Relaxed structures: Hf3Sb

Films of Hf3Sb were cut with (100) or (110) faces. Each has the bulk's composition, and bare surfaces. The in-plane lattice was held at the bulk's, and all atoms relaxed.

Hf3Sb (I-4), relaxed in r2SCAN:
{"group": "I-4", "cell": {"a": 11.202, "c": 5.663}, "sites": [["Hf", "8g", 0.0241, 0.1453, 0.2755], ["Hf", "8g", 0.0821, 0.6058, 0.454], ["Hf", "8g", 0.1854, 0.7152, 0.0114], ["Sb", "8g", 0.034, 0.2094, 0.777]]}

Hf3Sb (I-4), relaxed in PBEsol:
{"group": "I-4", "cell": {"a": 11.105, "c": 5.619}, "sites": [["Hf", "8g", 0.0228, 0.1454, 0.7755], ["Hf", "8g", 0.082, 0.6057, 0.9547], ["Hf", "8g", 0.1871, 0.7154, 0.5134], ["Sb", "8g", 0.0325, 0.21, 0.277]]}

The (100) surface of Hf3Sb (I-4), 11.1 Å film, relaxed in r2SCAN:
32
Lattice="11.2026 0 0 0 5.6642 0 0 0 23.5976" pbc="T T F"
Sb 2.309 1.541 6.369
Hf 1.862 4.345 6.693
Hf 6.48 5.26 7.437
Hf 4.615 2.922 7.674
Hf 10.949 1.335 7.891
Sb 10.601 4.154 8.08
Hf 8.017 2.813 8.324
Hf 3.545 0.033 8.632
Hf 2.001 2.818 9.344
Sb 6.008 1.255 9.632
Hf 8.775 0.092 9.668
Hf 5.897 4.093 10.209
Hf 0.874 0.303 10.583
Hf 10.058 2.633 10.76
Sb 3.199 4.44 11.406
Hf 3.88 1.612 11.474
Hf 7.323 1.612 12.124
Sb 8.004 4.44 12.192
Hf 1.145 2.633 12.838
Hf 10.329 0.303 13.015
Hf 5.306 4.093 13.388
Hf 2.428 0.092 13.93
Sb 5.195 1.255 13.966
Hf 9.202 2.818 14.253
Hf 7.657 0.033 14.966
Hf 3.185 2.813 15.273
Sb 0.602 4.154 15.518
Hf 0.254 1.335 15.706
Hf 6.587 2.922 15.923
Hf 4.723 5.26 16.161
Hf 9.341 4.345 16.904
Sb 8.893 1.541 17.228

The (100) surface of Hf3Sb (I-4), 11.1 Å film, relaxed in PBEsol:
32
Lattice="11.1054 0 0 0 5.6193 0 0 0 23.5976" pbc="T T F"
Sb 2.301 1.521 6.413
Hf 1.855 4.305 6.728
Hf 6.435 5.217 7.472
Hf 4.576 2.898 7.715
Hf 10.852 1.333 7.919
Sb 10.511 4.133 8.106
Hf 7.951 2.79 8.364
Hf 3.509 0.029 8.666
Hf 1.987 2.798 9.351
Hf 8.699 0.095 9.686
Sb 5.955 1.24 9.659
Hf 5.837 4.055 10.227
Hf 0.854 0.296 10.577
Hf 9.976 2.62 10.752
Sb 3.157 4.404 11.415
Hf 3.832 1.602 11.475
Hf 7.274 1.602 12.123
Sb 7.948 4.404 12.182
Hf 1.13 2.62 12.846
Hf 10.251 0.296 13.02
Hf 5.269 4.055 13.37
Hf 2.406 0.095 13.912
Sb 5.15 1.24 13.939
Hf 9.119 2.798 14.247
Hf 7.596 0.029 14.931
Hf 3.155 2.79 15.234
Sb 0.594 4.133 15.492
Hf 0.253 1.333 15.678
Hf 6.529 2.898 15.883
Hf 4.67 5.217 16.126
Hf 9.251 4.305 16.87
Sb 8.805 1.521 17.185

The (110) surface of Hf3Sb (I-4), 15.7 Å film, relaxed in r2SCAN:
32
Lattice="5.6642 0 0 -2.8321 7.9215 0 0 0 27.1729" pbc="T T F"
Sb 4.111 1.927 6.646
Hf 0.07 4.235 6.821
Hf 1.316 1.475 6.877
Hf 1.408 7.014 7.245
Sb -1.441 6.565 7.327
Hf 2.602 4.116 8.166
Hf 2.81 0.824 9.356
Hf 0.269 2.521 9.454
Hf 0.245 5.488 9.753
Hf 2.801 7.161 9.878
Hf 2.605 3.781 11.142
Sb 4.42 1.399 11.661
Hf 1.578 0.958 12.237
Sb -1.535 5.996 12.201
Hf 1.304 6.587 12.631
Hf 0.094 3.729 12.816
Hf 2.926 4.192 14.357
Hf 4.136 1.334 14.542
Hf -1.254 6.964 14.936
Sb 1.297 1.926 14.972
Sb 1.588 6.523 15.512
Hf -0.228 4.14 16.03
Hf -0.031 0.761 17.295
Hf 3.077 2.433 17.42
Hf 3.101 5.4 17.719
Hf -0.022 7.098 17.817
Hf -0.23 3.806 19.007
Sb 1.391 1.357 19.846
Hf 4.24 0.907 19.928
Hf -1.516 6.447 20.296
Hf 2.902 3.686 20.352
Sb 1.279 5.994 20.527

The (110) surface of Hf3Sb (I-4), 15.7 Å film, relaxed in PBEsol:
32
Lattice="5.6193 0 0 -2.8097 7.8527 0 0 0 27.1729" pbc="T T F"
Sb 4.082 1.926 6.751
Hf 0.107 4.209 6.868
Hf 1.307 1.465 6.951
Hf 1.39 6.954 7.306
Sb -1.437 6.502 7.376
Hf 2.606 4.086 8.243
Hf 2.783 0.815 9.404
Hf 0.25 2.51 9.482
Hf 0.23 5.446 9.777
Hf 2.773 7.112 9.898
Hf 2.577 3.746 11.17
Sb 4.386 1.403 11.687
Sb -1.528 5.949 12.2
Hf 1.566 0.957 12.255
Hf 1.286 6.54 12.627
Hf 0.097 3.708 12.839
Hf 2.907 4.145 14.334
Hf 4.096 1.313 14.546
Hf -1.243 6.896 14.918
Sb 1.281 1.904 14.973
Sb 1.576 6.45 15.486
Hf -0.232 4.107 16.003
Hf -0.036 0.741 17.275
Hf 3.039 2.407 17.396
Hf 3.06 5.342 17.691
Hf -0.026 7.037 17.768
Hf -0.204 3.767 18.93
Sb 1.373 1.35 19.797
Hf 4.199 0.898 19.867
Hf -1.503 6.388 20.222
Hf 2.917 3.644 20.305
Sb 1.273 5.926 20.422
